Relaxed structures: RhAuCu14

One point defect at a time was put into RhAuCu14: Au-on-Cu antisite (site 1 of 7); Cu vacancy (site 7 of 7). The perfect cell has 48 atoms. Its lattice was held, and the atoms relaxed.

RhAuCu14 (Amm2), relaxed in r2SCAN:
{"group": "Amm2", "cell": {"a": 8.324, "b": 5.288, "c": 8.792}, "sites": [["Au", "2a", 0, 0, 0.5012], ["Cu", "2b", 0.5, 0, 0.3481], ["Cu", "2b", 0.5, 0, 0.8472], ["Cu", "4c", 0.2532, 0, 0.1764], ["Cu", "4c", 0.2558, 0, 0.6782], ["Cu", "4d", 0, 0.2496, 0.2523], ["Cu", "4e", 0.5, 0.2497, 0.0996], ["Cu", "8f", 0.2592, 0.2463, 0.9243], ["Rh", "2a", 0, 0, 0.0016]]}

RhAuCu14 (Amm2), relaxed in PBEsol:
{"group": "Amm2", "cell": {"a": 8.294, "b": 5.259, "c": 8.757}, "sites": [["Au", "2a", 0, 0, 0.5014], ["Cu", "2b", 0.5, 0, 0.3477], ["Cu", "2b", 0.5, 0, 0.8469], ["Cu", "4c", 0.2529, 0, 0.1765], ["Cu", "4c", 0.2555, 0, 0.6781], ["Cu", "4d", 0, 0.2496, 0.2525], ["Cu", "4e", 0.5, 0.2496, 0.0992], ["Cu", "8f", 0.2589, 0.2465, 0.9244], ["Rh", "2a", 0, 0, 0.0019]]}

A neutral Au-on-Cu antisite (site 1 of 7) in RhAuCu14 (Amm2), 48-atom cell, relaxed in r2SCAN:
{"group": "Amm2", "cell": {"a": 8.324, "b": 15.865, "c": 8.792}, "sites": [["Au", "2a", 0, 0, 0.4997], ["Au", "2b", 0.5, 0, 0.8479], ["Au", "4d", 0, 0.1675, 0.003], ["Cu", "2b", 0.5, 0, 0.3472], ["Cu", "4c", 0.2503, 0, 0.6743], ["Cu", "4c", 0.253, 0, 0.1756], ["Cu", "4d", 0, 0.0832, 0.2516], ["Cu", "4d", 0, 0.0838, 0.7525], ["Cu", "4d", 0, 0.2492, 0.7533], ["Cu", "4e", 0.5, 0.0857, 0.5929], ["Cu", "4e", 0.5, 0.0859, 0.1051], ["Cu", "4e", 0.5, 0.1673, 0.3473], ["Cu", "4e", 0.5, 0.1699, 0.8479], ["Cu", "4e", 0.5, 0.2498, 0.5994], ["Cu", "8f", 0.2529, 0.1668, 0.6762], ["Cu", "8f", 0.2538, 0.0855, 0.9265], ["Cu", "8f", 0.255, 0.1677, 0.1794], ["Cu", "8f", 0.2585, 0.2481, 0.4252], ["Cu", "8f", 0.2588, 0.0845, 0.4224], ["Rh", "2a", 0, 0, 0.001], ["Rh", "4d", 0, 0.1662, 0.5018]]}

A neutral Au-on-Cu antisite (site 1 of 7) in RhAuCu14 (Amm2), 48-atom cell, relaxed in PBEsol:
{"group": "Amm2", "cell": {"a": 8.294, "b": 15.776, "c": 8.757}, "sites": [["Au", "2a", 0, 0, 0.5], ["Au", "2b", 0.5, 0, 0.8475], ["Au", "4d", 0, 0.1675, 0.0031], ["Cu", "2b", 0.5, 0, 0.3468], ["Cu", "4c", 0.2502, 0, 0.6744], ["Cu", "4c", 0.2528, 0, 0.1756], ["Cu", "4d", 0, 0.0832, 0.2519], ["Cu", "4d", 0, 0.0838, 0.7528], ["Cu", "4d", 0, 0.2492, 0.7534], ["Cu", "4e", 0.5, 0.0856, 0.5928], ["Cu", "4e", 0.5, 0.0858, 0.1044], ["Cu", "4e", 0.5, 0.1673, 0.347], ["Cu", "4e", 0.5, 0.1697, 0.8476], ["Cu", "4e", 0.5, 0.2498, 0.5991], ["Cu", "8f", 0.2527, 0.1668, 0.6763], ["Cu", "8f", 0.2537, 0.0854, 0.9266], ["Cu", "8f", 0.2547, 0.1677, 0.1793], ["Cu", "8f", 0.2582, 0.2482, 0.4253], ["Cu", "8f", 0.2585, 0.0844, 0.4226], ["Rh", "2a", 0, 0, 0.0014], ["Rh", "4d", 0, 0.1662, 0.5021]]}

A neutral Cu vacancy (site 7 of 7) in RhAuCu14 (Amm2), 48-atom cell, relaxed in r2SCAN:
47
Lattice="8.3243 0 0 0 0 8.7924 0 -7.9323 -4.3962" pbc="T T T"
Rh 8.319 -7.924 -4.381
Cu 4.145 -6.613 -3.513
Cu 2.092 -7.924 -2.817
Cu 6.2 -7.929 -2.85
Cu 2.11 -5.32 -2.782
Cu 6.178 -5.291 -2.826
Cu 8.3 -6.605 -2.185
Cu 0.003 -3.963 -2.183
Cu 4.132 -7.916 -1.322
Cu 4.124 -5.32 -1.318
Cu 4.162 -2.655 -1.327
Cu 6.169 -6.602 -0.662
Cu 2.153 -3.985 -0.659
Cu 6.168 -4.003 -0.666
Cu 2.157 -1.294 -0.663
Cu 6.163 -1.301 -0.67
Au 0.084 -7.901 -0.014
Rh 0.022 -5.291 -0.002
Au 8.32 -2.638 0.003
Cu 4.162 -6.61 0.871
Cu 4.16 -3.978 0.873
Cu 4.148 -1.311 0.885
Cu 2.113 -5.305 1.525
Cu 6.235 -5.286 1.542
Cu 2.148 -7.929 1.559
Cu 6.22 -7.927 1.554
Cu 2.127 -2.648 1.567
Cu 6.191 -2.637 1.567
Cu 0.019 -6.603 2.206
Cu 0.007 -3.968 2.21
Cu 8.322 -1.308 2.214
Cu 4.165 -5.289 3.051
Cu 4.165 -2.643 3.059
Cu 2.158 -6.628 3.734
Cu 6.166 -6.626 3.726
Cu 2.157 -3.96 3.734
Cu 6.162 -3.942 3.731
Cu 2.168 -1.371 3.732
Cu 6.174 -1.319 3.733
Au 8.321 -5.279 4.405
Rh 8.321 -2.628 4.402
Cu 4.146 -3.985 5.286
Cu 4.171 -1.321 5.272
Cu 6.217 -2.646 5.946
Cu 2.107 -2.65 5.952
Cu 0.006 -1.307 6.602
Cu 4.167 0 7.442

A neutral Cu vacancy (site 7 of 7) in RhAuCu14 (Amm2), 48-atom cell, relaxed in PBEsol:
47
Lattice="8.2935 0 0 0 0 8.757 0 -7.8882 -4.3785" pbc="T T T"
Rh 8.289 -7.88 -4.36
Cu 4.129 -6.577 -3.503
Cu 2.081 -7.879 -2.802
Cu 6.179 -7.885 -2.837
Cu 2.099 -5.291 -2.769
Cu 6.157 -5.261 -2.816
Cu 8.269 -6.568 -2.174
Cu 0.002 -3.941 -2.172
Cu 4.115 -7.871 -1.318
Cu 4.109 -5.29 -1.316
Cu 4.146 -2.639 -1.326
Cu 6.151 -6.566 -0.659
Cu 2.143 -3.961 -0.654
Cu 6.148 -3.979 -0.662
Cu 2.146 -1.287 -0.659
Cu 6.143 -1.296 -0.666
Au 0.081 -7.859 -0.012
Rh 0.023 -5.262 0
Au 8.29 -2.624 0.005
Cu 4.146 -6.573 0.863
Cu 4.145 -3.955 0.867
Cu 4.133 -1.303 0.878
Cu 2.138 -7.883 1.548
Cu 6.2 -7.883 1.546
Cu 2.103 -5.277 1.518
Cu 6.214 -5.257 1.536
Cu 2.117 -2.633 1.56
Cu 6.171 -2.623 1.559
Cu 0.019 -6.567 2.199
Cu 0.007 -3.946 2.203
Cu 8.291 -1.303 2.207
Cu 4.149 -5.26 3.035
Cu 4.15 -2.629 3.044
Cu 2.147 -6.591 3.72
Cu 6.147 -6.589 3.713
Cu 2.146 -3.94 3.72
Cu 6.143 -3.921 3.717
Cu 2.157 -1.361 3.72
Cu 6.155 -1.311 3.719
Au 8.29 -5.25 4.39
Rh 8.29 -2.614 4.387
Cu 4.156 -1.315 5.248
Cu 4.131 -3.962 5.261
Cu 2.096 -2.635 5.929
Cu 6.197 -2.631 5.923
Cu 0.007 -1.3 6.577
Cu 4.151 0.001 7.409
